Relaxed structures: In2GaAlN4

In In2GaAlN4, a fraction x of the Al atoms was replaced by Sc. Every composition used one cell of 16 atoms with 2 of these sites, and the atoms and the lattice relaxed.

In2GaScN4 (I-4), relaxed in PBE:
{"group": "I-4", "cell": {"a": 4.877, "c": 9.77}, "sites": [["Ga", "2a", 0, 0, 0], ["In", "2b", 0, 0, 0.5], ["In", "2d", 0, 0.5, 0.75], ["N", "8g", 0.2244, 0.7609, 0.1208], ["Sc", "2c", 0, 0.5, 0.25]]}
